Relaxed structures: TiNbZnSn

One point defect at a time was put into TiNbZnSn: Sn-on-Zn antisite; Nb vacancy. The perfect cell has 32 atoms. Its lattice was held, and the atoms relaxed.

A neutral Sn-on-Zn antisite in TiNbZnSn (Pmmm), 32-atom cell, relaxed in r2SCAN:
{"group": "Fmmm", "cell": {"a": 8.613, "b": 15.85, "c": 16.22}, "sites": [["Nb", "16k", 0.25, 0.1252, 0.25], ["Nb", "16o", 0.25, 0.1263, 0.5], ["Sn", "4b", 0, 0, 0.5], ["Sn", "16m", 0, 0.1246, 0.1247], ["Sn", "16m", 0, 0.1301, 0.3705], ["Ti", "16j", 0.25, 0.25, 0.125], ["Ti", "16n", 0.25, 0, 0.1267], ["Zn", "4a", 0, 0, 0], ["Zn", "8c", 0, 0.25, 0.25], ["Zn", "8h", 0, 0.2497, 0], ["Zn", "8i", 0, 0, 0.2501]]}

A neutral Sn-on-Zn antisite in TiNbZnSn (Pmmm), 32-atom cell, relaxed in PBEsol:
{"group": "Fmmm", "cell": {"a": 8.528, "b": 15.683, "c": 16.159}, "sites": [["Nb", "16k", 0.25, 0.1253, 0.25], ["Nb", "16o", 0.2499, 0.1264, 0.5], ["Sn", "4a", 0, 0, 0], ["Sn", "16m", 0, 0.1246, 0.3752], ["Sn", "16m", 0, 0.13, 0.1295], ["Ti", "16j", 0.25, 0.25, 0.1249], ["Ti", "16n", 0.2497, 0, 0.1269], ["Zn", "4b", 0, 0, 0.5], ["Zn", "8c", 0, 0.25, 0.25], ["Zn", "8h", 0, 0.2498, 0.5], ["Zn", "8i", 0, 0, 0.2499]]}

A neutral Sn-on-Zn antisite in TiNbZnSn (Pmmm), 32-atom cell, relaxed in r2SCAN+SOC:
{"group": "Fmmm", "cell": {"a": 8.617, "b": 15.831, "c": 16.229}, "sites": [["Nb", "16k", 0.25, 0.1252, 0.25], ["Nb", "16o", 0.25, 0.1263, 0.5], ["Sn", "4b", 0, 0, 0.5], ["Sn", "16m", 0, 0.1246, 0.1247], ["Sn", "16m", 0, 0.1301, 0.3705], ["Ti", "16j", 0.25, 0.25, 0.1251], ["Ti", "16n", 0.2499, 0, 0.3733], ["Zn", "4a", 0, 0, 0], ["Zn", "8c", 0, 0.25, 0.25], ["Zn", "8h", 0, 0.2497, 0], ["Zn", "8i", 0, 0, 0.2501]]}

A neutral Nb vacancy in TiNbZnSn (Pmmm), 32-atom cell, relaxed in r2SCAN:
{"group": "Fmmm", "cell": {"a": 8.613, "b": 15.85, "c": 16.22}, "sites": [["Nb", "4b", 0, 0, 0.5], ["Nb", "8c", 0, 0.25, 0.25], ["Nb", "8h", 0, 0.2499, 0.5], ["Nb", "8i", 0, 0, 0.2486], ["Sn", "16j", 0.25, 0.25, 0.1252], ["Sn", "16n", 0.2461, 0, 0.1221], ["Ti", "16m", 0, 0.1232, 0.3753], ["Ti", "16m", 0, 0.1247, 0.1233], ["Zn", "16k", 0.25, 0.1239, 0.25], ["Zn", "16o", 0.2469, 0.1252, 0]]}

A neutral Nb vacancy in TiNbZnSn (Pmmm), 32-atom cell, relaxed in PBEsol:
{"group": "Fmmm", "cell": {"a": 8.528, "b": 15.683, "c": 16.159}, "sites": [["Nb", "4a", 0, 0, 0], ["Nb", "8c", 0, 0.25, 0.25], ["Nb", "8h", 0, 0.2495, 0], ["Nb", "8i", 0, 0, 0.2515], ["Sn", "16j", 0.25, 0.25, 0.1252], ["Sn", "16n", 0.2461, 0, 0.3779], ["Ti", "16m", 0, 0.1232, 0.1248], ["Ti", "16m", 0, 0.1247, 0.3768], ["Zn", "16k", 0.25, 0.1239, 0.25], ["Zn", "16o", 0.2467, 0.1251, 0.5]]}

A neutral Nb vacancy in TiNbZnSn (Pmmm), 32-atom cell, relaxed in r2SCAN+SOC:
{"group": "Fmmm", "cell": {"a": 8.617, "b": 15.831, "c": 16.229}, "sites": [["Nb", "4b", 0, 0, 0.5], ["Nb", "8c", 0, 0.25, 0.25], ["Nb", "8h", 0, 0.2499, 0.5], ["Nb", "8i", 0, 0, 0.2485], ["Sn", "16j", 0.25, 0.25, 0.1252], ["Sn", "16n", 0.2462, 0, 0.1222], ["Ti", "16m", 0, 0.1231, 0.3753], ["Ti", "16m", 0, 0.1246, 0.1232], ["Zn", "16k", 0.25, 0.1239, 0.25], ["Zn", "16o", 0.2468, 0.1251, 0]]}
